Mg2Zn5Te7 (R3m)

This crystal was modelled from Mg2Zn5S7 (R3m; itself made from ZnS by substitution) by replacing S by Te.

Method
The geometry is from r2SCAN (our DFT code, 500 eV cutoff) under symmetry constraints. Single-point runs followed with the hybrid HSE06 (our DFT code).

Computing times, on virtual CPUs of a shared AMD EPYC server
Method | k-points | One run
r2SCAN (our DFT code) | 6×6×6 | 1.7 min on 2 CPUs
CAM-B3LYP (our DFT code) | 4×4×4 | 2.3 min on 6 CPUs
HSE06 (our DFT code) | 4×4×4 | 54 s on 6 CPUs
One run is the wall time to compute the 14-atom cell from scratch, at fixed geometry with those k-points, plus any analysis of its bands, orbitals and charges, which differs between methods.

Spin-orbit coupling is left out of the properties listed below, though the crystal holds Te. For the thermal conductivity, force constants were fitted to randomly displaced supercells, with k-meshes of their own, for the phonons' Boltzmann equation with three-phonon, four-phonon and isotope scattering. The crystal is perfect, ordered and at its 0 K volume, and conduction and scattering by electrons are left out. With r2SCAN or PBEsol, half of about 90 measured crystals came within a fifth and nine in ten within a factor of 2, not counting the softest and most anharmonic, for which no value is given. Where no program gave Born charges under r2SCAN, PBEsol's were used, which in eleven tests changed a value by up to 4%. A random alloy can conduct several times less than an ordered one, and tens of times less if its masses differ widely. A learned potential lacks long-range dipole forces, and is typically 10 to 25% from DFT.

Structure
Trigonal, R3m (No. 160, hexagonal axes), with a = 4.378 Å, c = 75.933 Å
Mg 3a (0, 0, 0.7129), 3a (0, 0, 0.4304)
Te 3a (0, 0, 0.0323), 3a (0, 0, 0.7496), 3a (0, 0, 0.4673), 3a (0, 0, 0.8472), 3a (0, 0, 0.5602), 3a (0, 0, 0.9397), 3a (0, 0, 0.3194)
Zn 3a (0, 0, 0.9974), 3a (0, 0, 0.8122), 3a (0, 0, 0.5252), 3a (0, 0, 0.9049), 3a (0, 0, 0.2845)

Properties
Method | Band gap (eV) | Formation energy (eV/atom) | Volume per atom (Å³) | Mean lattice thermal conductivity at 300 K (W/(m K))
r2SCAN | 1.89 | −0.690 | 30.00 | 9.6
HSE06 | 2.32 | n/a | n/a | n/a

In r2SCAN the gap is direct; the valence edge is mainly Te p; the conduction edge is mainly Zn s and Te s. CAM-B3LYP typically makes a semiconductor's gap 2.5 eV too wide. The hybrid CAM-B3LYP in our DFT code disagrees on the band gap, giving 4.74 eV. SOGGA in the program VASP disagrees on the formation energy, giving −0.444 eV/atom.

Stability
At 0 K, r2SCAN finds no imaginary vibration at the zone centre, though PBEsol in our DFT code finds a vibration that is very soft or unstable.